KAsO3 (Immm)

This crystal was built from CsPS3 (Immm) by replacing P by As, then replacing Cs by K, then replacing S by O.

VASP relaxed the cell in r2SCAN, with PBE PAW potentials (O, K_sv, As), a 520 eV cutoff, Gaussian smearing of 0.1 eV. That geometry also served for the hybrid HSE06 (VASP). A copy was also relaxed with PBEsol (GPAW) and the machine-learned potential MACE-MPA-0.

Computing times, on virtual CPUs of a shared Intel Xeon server
Method | k-points | One run
r2SCAN (VASP) | 6×6×6 | not given
PBEsol (GPAW) | 6×6×6 | 5.8 min on 4 CPUs
mBEEF (VASP) | 6×6×6 | not given
HSE06 (VASP) | 3×3×3 | not given
MACE-MPA-0 | n/a | under 1 s on 1 CPU
One run is the wall time to compute the 10-atom cell from scratch, at fixed geometry with those k-points, plus any analysis of its bands, orbitals and charges, which differs between methods.

A machine-learned potential finds that this structure, once disturbed, distorts and gains at least 74 meV per atom.

data_KAsO3
_symmetry_space_group_name_H-M 'Immm'
_symmetry_Int_Tables_number 71
_cell_length_a 5.895
_cell_length_b 7.227
_cell_length_c 8.47
_cell_angle_alpha 90
_cell_angle_beta 90
_cell_angle_gamma 90
loop_
_atom_site_label
_atom_site_fract_x
_atom_site_fract_y
_atom_site_fract_z
As1 0 0 0.3434
O1 0 0.1706 0.5
O2 0.2424 0 0.2466
K1 0 0.2477 0

Property | r2SCAN | HSE06 | PBEsol | MACE-MPA-0
Band gap (eV) | 3.97 | 5.17 | 3.23 | n/a
Formation energy (eV/atom) | −1.525 | n/a | −1.377 | −1.539
Volume per atom (Å³) | 18.04 | n/a | 18.54 | 20.38
Harmonic-mean electron mass (m_e) | 0.577 | n/a | n/a | n/a

In r2SCAN the gap is nearly direct; the valence edge is mainly O p; the conduction edge is mainly O p, As s and O s.

At 0 K, MACE-MPA-0 finds it unstable, with imaginary vibration at the zone centre (down to 93i cm⁻¹).